Relaxed structures: YCuSi

In YCuSi, one Si atom in 8 was replaced by Ga, Ge or Sb. All runs used one cell of 24 atoms, in which the atoms and the lattice relaxed.

YCuSi (Pmmm), relaxed in r2SCAN:
{"group": "Pmmm", "cell": {"a": 3.9, "b": 4.062, "c": 7.055}, "sites": [["Cu", "2s", 0.5, 0, 0.3279], ["Si", "2t", 0.5, 0.5, 0.1688], ["Y", "1a", 0, 0, 0], ["Y", "1g", 0, 0.5, 0.5]]}

YCuSi (Pmmm), relaxed in r2SCAN+D3(BJ):
{"group": "Pmmm", "cell": {"a": 3.855, "b": 4.048, "c": 7.028}, "sites": [["Cu", "2t", 0.5, 0.5, 0.3281], ["Si", "2s", 0.5, 0, 0.1686], ["Y", "1c", 0, 0, 0.5], ["Y", "1e", 0, 0.5, 0]]}

YCuSi (Pmmm), relaxed in HSE06:
{"group": "Pmmm", "cell": {"a": 3.849, "b": 4.104, "c": 7.109}, "sites": [["Cu", "2s", 0.5, 0, 0.3271], ["Si", "2t", 0.5, 0.5, 0.1672], ["Y", "1a", 0, 0, 0], ["Y", "1g", 0, 0.5, 0.5]]}

YCuSi (Pmmm), relaxed in HSE12s:
{"group": "Pmmm", "cell": {"a": 3.848, "b": 4.116, "c": 7.118}, "sites": [["Cu", "2t", 0.5, 0.5, 0.3269], ["Si", "2s", 0.5, 0, 0.1666], ["Y", "1c", 0, 0, 0.5], ["Y", "1e", 0, 0.5, 0]]}

Ga substituting for Si in YCuSi (Pmmm), 1 in 8, relaxed in r2SCAN:
{"group": "Fmm2", "cell": {"a": 8.168, "b": 15.482, "c": 14.206}, "sites": [["Cu", "8b", 0.25, 0.25, 0.2894], ["Cu", "8b", 0.25, 0.25, 0.4614], ["Cu", "8d", 0.2445, 0, 0.9588], ["Cu", "8d", 0.2498, 0, 0.2889], ["Ga", "4a", 0, 0, 0.5403], ["Si", "4a", 0, 0, 0.041], ["Si", "4a", 0, 0, 0.2092], ["Si", "4a", 0, 0, 0.7104], ["Si", "8c", 0, 0.2453, 0.5413], ["Si", "8c", 0, 0.2485, 0.7093], ["Y", "8c", 0, 0.1251, 0.373], ["Y", "8c", 0, 0.1255, 0.8749], ["Y", "16e", 0.2456, 0.1252, 0.1263]]}

Ga substituting for Si in YCuSi (Pmmm), 1 in 8, relaxed in PBEsol:
{"group": "Fmm2", "cell": {"a": 8.154, "b": 15.021, "c": 14.195}, "sites": [["Cu", "8b", 0.25, 0.25, 0.2896], ["Cu", "8b", 0.25, 0.25, 0.4611], ["Cu", "8d", 0.2448, 0, 0.9587], ["Cu", "8d", 0.2497, 0, 0.2892], ["Ga", "4a", 0, 0, 0.5403], ["Si", "4a", 0, 0, 0.0413], ["Si", "4a", 0, 0, 0.2088], ["Si", "4a", 0, 0, 0.7106], ["Si", "8c", 0, 0.246, 0.5413], ["Si", "8c", 0, 0.2491, 0.7091], ["Y", "8c", 0, 0.1249, 0.3733], ["Y", "8c", 0, 0.1255, 0.8753], ["Y", "16e", 0.2463, 0.1251, 0.1261]]}

Ga substituting for Si in YCuSi (Pmmm), 1 in 8, relaxed in r2SCAN+D3(BJ):
{"group": "Fmm2", "cell": {"a": 8.14, "b": 15.307, "c": 14.152}, "sites": [["Cu", "8b", 0.25, 0.25, 0.2894], ["Cu", "8b", 0.25, 0.25, 0.4614], ["Cu", "8d", 0.2447, 0, 0.9588], ["Cu", "8d", 0.2498, 0, 0.2889], ["Ga", "4a", 0, 0, 0.5404], ["Si", "4a", 0, 0, 0.0411], ["Si", "4a", 0, 0, 0.2091], ["Si", "4a", 0, 0, 0.7103], ["Si", "8c", 0, 0.2454, 0.5413], ["Si", "8c", 0, 0.2487, 0.7092], ["Y", "8c", 0, 0.125, 0.3731], ["Y", "8c", 0, 0.1255, 0.875], ["Y", "16e", 0.2459, 0.1251, 0.1262]]}

Ga substituting for Si in YCuSi (Pmmm), 1 in 8, relaxed in HSE06:
{"group": "Fmm2", "cell": {"a": 8.251, "b": 15.319, "c": 14.316}, "sites": [["Cu", "8b", 0.25, 0.25, 0.289], ["Cu", "8b", 0.25, 0.25, 0.4619], ["Cu", "8d", 0.2446, 0, 0.9593], ["Cu", "8d", 0.2499, 0, 0.2885], ["Ga", "4a", 0, 0, 0.5406], ["Si", "4a", 0, 0, 0.0414], ["Si", "4a", 0, 0, 0.2086], ["Si", "4a", 0, 0, 0.7098], ["Si", "8c", 0, 0.2436, 0.5421], ["Si", "8c", 0, 0.2479, 0.7085], ["Y", "8c", 0, 0.1252, 0.3724], ["Y", "8c", 0, 0.1255, 0.8748], ["Y", "16e", 0.2444, 0.1252, 0.1267]]}

Ge substituting for Si in YCuSi (Pmmm), 1 in 8, relaxed in r2SCAN:
{"group": "Fmm2", "cell": {"a": 8.144, "b": 15.594, "c": 14.144}, "sites": [["Cu", "8b", 0.25, 0.25, 0.0388], ["Cu", "8b", 0.25, 0.25, 0.2109], ["Cu", "8d", 0.2447, 0, 0.5407], ["Cu", "8d", 0.2494, 0, 0.2114], ["Ge", "4a", 0, 0, 0.96], ["Si", "4a", 0, 0, 0.2905], ["Si", "4a", 0, 0, 0.4586], ["Si", "4a", 0, 0, 0.7881], ["Si", "8c", 0, 0.25, 0.7907], ["Si", "8c", 0, 0.25, 0.4593], ["Y", "8c", 0, 0.1254, 0.1254], ["Y", "8c", 0, 0.1254, 0.6248], ["Y", "16e", 0.2494, 0.1252, 0.3747]]}

Ge substituting for Si in YCuSi (Pmmm), 1 in 8, relaxed in PBEsol:
{"group": "Fmm2", "cell": {"a": 8.127, "b": 15.132, "c": 14.134}, "sites": [["Cu", "8b", 0.25, 0.25, 0.2893], ["Cu", "8b", 0.25, 0.25, 0.4609], ["Cu", "8d", 0.245, 0, 0.9591], ["Cu", "8d", 0.2494, 0, 0.2889], ["Ge", "4a", 0, 0, 0.5402], ["Si", "4a", 0, 0, 0.0416], ["Si", "4a", 0, 0, 0.2093], ["Si", "4a", 0, 0, 0.7116], ["Si", "8c", 0, 0.2498, 0.7091], ["Si", "8c", 0, 0.2499, 0.541], ["Y", "8c", 0, 0.1254, 0.3745], ["Y", "8c", 0, 0.1254, 0.8752], ["Y", "16e", 0.2492, 0.1252, 0.1253]]}

Ge substituting for Si in YCuSi (Pmmm), 1 in 8, relaxed in r2SCAN+D3(BJ):
{"group": "Fmm2", "cell": {"a": 8.116, "b": 15.41, "c": 14.092}, "sites": [["Cu", "8b", 0.25, 0.25, 0.2891], ["Cu", "8b", 0.25, 0.25, 0.4611], ["Cu", "8d", 0.2448, 0, 0.9592], ["Cu", "8d", 0.2494, 0, 0.2886], ["Ge", "4a", 0, 0, 0.5401], ["Si", "4a", 0, 0, 0.0415], ["Si", "4a", 0, 0, 0.2094], ["Si", "4a", 0, 0, 0.7118], ["Si", "8c", 0, 0.25, 0.7092], ["Si", "8c", 0, 0.25, 0.0408], ["Y", "8c", 0, 0.1253, 0.3746], ["Y", "8c", 0, 0.1254, 0.8752], ["Y", "16e", 0.2494, 0.1252, 0.1253]]}

Ge substituting for Si in YCuSi (Pmmm), 1 in 8, relaxed in HSE06:
{"group": "Fmm2", "cell": {"a": 8.227, "b": 15.394, "c": 14.254}, "sites": [["Cu", "8b", 0.25, 0.25, 0.2887], ["Cu", "8b", 0.25, 0.25, 0.4616], ["Cu", "8d", 0.245, 0, 0.9598], ["Cu", "8d", 0.2494, 0, 0.2882], ["Ge", "4a", 0, 0, 0.5407], ["Si", "4a", 0, 0, 0.0422], ["Si", "4a", 0, 0, 0.2088], ["Si", "4a", 0, 0, 0.7111], ["Si", "8c", 0, 0.2499, 0.7085], ["Si", "8c", 0, 0.2499, 0.5415], ["Y", "8c", 0, 0.1254, 0.3744], ["Y", "8c", 0, 0.1254, 0.8752], ["Y", "16e", 0.2492, 0.1252, 0.1254]]}

Sb substituting for Si in YCuSi (Pmmm), 1 in 8, relaxed in r2SCAN:
{"group": "Fmm2", "cell": {"a": 8.184, "b": 15.743, "c": 14.236}, "sites": [["Cu", "8b", 0.25, 0.25, 0.2891], ["Cu", "8b", 0.25, 0.25, 0.4617], ["Cu", "8d", 0.2334, 0, 0.9552], ["Cu", "8d", 0.2473, 0, 0.2879], ["Sb", "4a", 0, 0, 0.5381], ["Si", "4a", 0, 0, 0.0427], ["Si", "4a", 0, 0, 0.2099], ["Si", "4a", 0, 0, 0.7204], ["Si", "8c", 0, 0.2483, 0.7089], ["Si", "8c", 0, 0.2488, 0.5405], ["Y", "8c", 0, 0.1273, 0.8761], ["Y", "8c", 0, 0.1288, 0.3706], ["Y", "16e", 0.2444, 0.1267, 0.1272]]}

Sb substituting for Si in YCuSi (Pmmm), 1 in 8, relaxed in PBEsol:
{"group": "Fmm2", "cell": {"a": 8.16, "b": 15.298, "c": 14.215}, "sites": [["Cu", "8b", 0.25, 0.25, 0.2894], ["Cu", "8b", 0.25, 0.25, 0.4613], ["Cu", "8d", 0.2341, 0, 0.9552], ["Cu", "8d", 0.2472, 0, 0.2882], ["Sb", "4a", 0, 0, 0.5385], ["Si", "4a", 0, 0, 0.0428], ["Si", "4a", 0, 0, 0.2097], ["Si", "4a", 0, 0, 0.72], ["Si", "8c", 0, 0.248, 0.7087], ["Si", "8c", 0, 0.2489, 0.5406], ["Y", "8c", 0, 0.1271, 0.8762], ["Y", "8c", 0, 0.1283, 0.3706], ["Y", "16e", 0.2444, 0.1266, 0.1271]]}

Sb substituting for Si in YCuSi (Pmmm), 1 in 8, relaxed in r2SCAN+D3(BJ):
{"group": "Fmm2", "cell": {"a": 8.151, "b": 15.574, "c": 14.179}, "sites": [["Cu", "8b", 0.25, 0.25, 0.2892], ["Cu", "8b", 0.25, 0.25, 0.4616], ["Cu", "8d", 0.2336, 0, 0.9552], ["Cu", "8d", 0.2473, 0, 0.2879], ["Sb", "4a", 0, 0, 0.5382], ["Si", "4a", 0, 0, 0.0427], ["Si", "4a", 0, 0, 0.2098], ["Si", "4a", 0, 0, 0.7202], ["Si", "8c", 0, 0.2482, 0.7088], ["Si", "8c", 0, 0.2488, 0.5406], ["Y", "8c", 0, 0.1273, 0.8761], ["Y", "8c", 0, 0.1287, 0.3707], ["Y", "16e", 0.2444, 0.1267, 0.1272]]}

Sb substituting for Si in YCuSi (Pmmm), 1 in 8, relaxed in HSE06:
{"group": "Fmm2", "cell": {"a": 8.261, "b": 15.584, "c": 14.319}, "sites": [["Cu", "8b", 0.25, 0.25, 0.2887], ["Cu", "8b", 0.25, 0.25, 0.4621], ["Cu", "8d", 0.2344, 0, 0.9561], ["Cu", "8d", 0.2473, 0, 0.2875], ["Sb", "4a", 0, 0, 0.5388], ["Si", "4a", 0, 0, 0.0432], ["Si", "4a", 0, 0, 0.2094], ["Si", "4a", 0, 0, 0.7199], ["Si", "8c", 0, 0.2483, 0.7082], ["Si", "8c", 0, 0.2488, 0.5411], ["Y", "8c", 0, 0.1273, 0.876], ["Y", "8c", 0, 0.1285, 0.3705], ["Y", "16e", 0.2441, 0.1267, 0.1271]]}

Sb substituting for Si in YCuSi (Pmmm), 1 in 8, relaxed in HSE12s:
{"group": "Fmm2", "cell": {"a": 8.288, "b": 15.573, "c": 14.335}, "sites": [["Cu", "8b", 0.25, 0.25, 0.0385], ["Cu", "8b", 0.25, 0.25, 0.2122], ["Cu", "8d", 0.2345, 0, 0.7064], ["Cu", "8d", 0.2473, 0, 0.0374], ["Sb", "4a", 0, 0, 0.2889], ["Si", "4a", 0, 0, 0.4697], ["Si", "4a", 0, 0, 0.7935], ["Si", "4a", 0, 0, 0.9591], ["Si", "8c", 0, 0.2484, 0.4579], ["Si", "8c", 0, 0.2489, 0.2913], ["Y", "8c", 0, 0.1272, 0.626], ["Y", "8c", 0, 0.1285, 0.1204], ["Y", "16e", 0.2441, 0.1266, 0.8771]]}
